Li2AlGaTe4 (Pc)

This crystal was derived from CuGaTe2 (I-42d) by making a 2 + 2 superlattice of Ga and Al (110) planes, then replacing Cu by Li.

VASP relaxed the cell in HSE06, with PBE PAW potentials (Li_sv, Al, Ga_d, Te_GW), a 520 eV cutoff, Gaussian smearing of 0.02 eV, 25% exact exchange screened at 0.2 1/Å, and energies, forces and stresses corrected to twice the k-points along each axis by r2SCAN's change. A copy was also relaxed with r2SCAN (VASP) and the machine-learned potential PET-OMat-S.

Computing times, on virtual CPUs of a shared Intel Xeon server
Method | k-points | One run
HSE06 (VASP) | 2×2×2 | 5.5 min on 16 CPUs
r2SCAN (VASP) | 4×4×3 | 4.3 min on 12 CPUs
PET-OMat-S | n/a | under 1 s on 1 CPU
One run is the wall time to compute the 16-atom cell from scratch, at fixed geometry with those k-points, plus any analysis of its bands, orbitals and charges, which differs between methods. Semilocal runs correct the energies, forces and stresses of HSE06 (VASP) for a coarse k-mesh, and a single run's time leaves them out.

Spin-orbit coupling is left out of the properties listed below, though the crystal holds Te. The HSE06 k-mesh is coarse, which can put its gap about 0.05 eV off.

The crystal is monoclinic, Pc (No. 7), with a = 7.434 Å, b = 8.999 Å, c = 7.431 Å, β = 105.5°. Its sites are Li 2a (0.497, 0.124, 0.497), 2a (0.002, 0.624, 0.002); Al 2a (0.000, 0.125, 0.000); Ga 2a (0.501, 0.376, 0.000); Te 2a (0.634, 0.134, 0.882), 2a (0.134, 0.634, 0.386), 2a (0.618, 0.383, 0.367), 2a (0.114, 0.116, 0.366).

Band gap (eV): HSE06 gives 2.61, r2SCAN gives 2.15
Formation energy (eV/atom): HSE06 gives −0.805, r2SCAN gives −0.809, PET-OMat-S gives −0.683
Volume per atom (Å³): HSE06 gives 29.93, r2SCAN gives 30.07, PET-OMat-S gives 30.70
Bulk modulus (GPa): PET-OMat-S gives 27
Harmonic-mean electron mass (m_e): r2SCAN gives 0.520

In HSE06 the gap is indirect; the valence edge is mainly Te p; the conduction edge is mainly Te p and Ga s. GAM in the program VASP disagrees on the harmonic-mean electron mass, giving 0.304 m_e.

At 0 K, PET-OMat-S finds no imaginary vibration in a supercell of 64 atoms.